Relaxed structures: PbTiO3

One point defect at a time was put into PbTiO3: O vacancy (next to 2 Ti); Pb vacancy; H interstitial. The perfect cell has 30 atoms. Its lattice was held, and the atoms relaxed.

A neutral O vacancy (next to 2 Ti) in PbTiO3 (P4mm), 30-atom cell, relaxed in LDA (VASP):
29
Lattice="3.8652 3.8652 -4.0302 3.8652 -3.8652 -4.0302 -3.8652 0 -8.0604" pbc="T T T"
Pb 3.853 0.096 -15.655
O 1.961 0.018 -14.059
Ti 1.943 -1.933 -13.826
Ti 1.815 1.933 -13.811
O 1.922 -1.933 -12.012
O 2.042 1.933 -12.034
Pb 3.912 0.056 -11.761
Pb -0.013 -0.096 -11.625
O 5.796 0.002 -10.074
O -0.001 1.933 -10.059
O -1.904 -0.018 -10.029
O 1.892 -0.018 -10.039
O 3.865 1.933 -10.05
Ti 2.056 -1.933 -9.847
Ti 1.934 1.933 -9.808
O 1.86 -1.933 -8.04
O 1.941 1.933 -8.01
Pb 0.047 -0.056 -7.731
Pb 3.846 -0.02 -7.661
O 3.861 -1.933 -6.055
O 3.844 1.933 -6.064
O -1.973 0.018 -6.009
O 1.93 -0.002 -6.044
O 0.018 1.933 -6.046
Ti 1.935 1.933 -5.756
Ti 1.921 -1.933 -5.748
O 1.907 1.933 -3.959
O 1.923 -1.933 -3.944
Pb -0.019 0.02 -3.631

A neutral Pb vacancy in PbTiO3 (P4mm), 30-atom cell, relaxed in LDA (VASP):
29
Lattice="3.8652 3.8652 -4.0302 3.8652 -3.8652 -4.0302 -3.8652 0 -8.0604" pbc="T T T"
Ti 1.926 -1.845 -13.763
Ti 1.926 1.845 -13.763
O 1.917 -1.709 -11.989
O 1.917 1.709 -11.989
Pb 3.935 0 -11.751
Pb -0.057 0 -11.607
Ti 1.927 -2.008 -9.92
O 0.013 -1.836 -9.888
O -2.019 0 -9.932
O 5.799 0 -9.898
O 0.013 1.836 -9.888
Ti 1.927 2.008 -9.92
O 2.057 0 -9.827
O 2.323 -2.298 -8.103
O 2.323 2.298 -8.103
Pb -0.061 0 -7.82
Pb 3.832 0 -7.785
O 0.073 -1.914 -6.27
O 1.965 0 -6.299
O 0.073 1.914 -6.27
O -1.888 0 -6.247
O 5.732 0 -6.111
O 3.828 -1.941 -5.923
O 3.828 1.941 -5.923
Ti 1.876 -1.865 -5.745
Ti 1.876 1.865 -5.745
O 1.613 -1.565 -3.985
O 1.613 1.565 -3.985
Pb -0.04 0 -3.203

A neutral H interstitial in PbTiO3 (P4mm), 30-atom cell, relaxed in LDA (VASP):
31
Lattice="3.8652 3.8652 -4.0302 3.8652 -3.8652 -4.0302 -3.8652 0 -8.0604" pbc="T T T"
Pb 3.713 -0.023 -15.786
Ti 1.941 1.973 -13.867
O 1.937 -1.851 -12.121
O 1.941 1.922 -12.064
Pb 0.024 -0.015 -11.732
Pb 3.85 0.01 -11.725
O -0.004 1.981 -10.158
O 0.009 -1.893 -10.104
O 3.861 -1.893 -10.109
O -1.936 0.039 -10.069
O 1.929 0.036 -10.087
O 5.803 0.028 -10.084
Ti 1.92 2.001 -9.914
Ti 1.942 -1.889 -9.803
O 1.934 2.02 -8.068
O 1.916 -1.927 -8.01
H -1.886 1.056 -7.831
Pb 0.176 -0.086 -7.724
Pb 3.844 0.097 -7.713
O -1.928 0.075 -6.219
O 0.007 -1.886 -6.085
O 3.858 -1.899 -6.106
Ti 5.772 -1.917 -6.061
O 1.941 0.034 -6.115
O 5.785 0.027 -6.088
O 3.858 1.971 -6.095
Ti 1.908 1.965 -5.871
Ti 1.95 -1.918 -5.815
O 1.934 -1.884 -3.998
O 1.942 1.956 -4.015
Pb -0.03 -0.043 -3.689
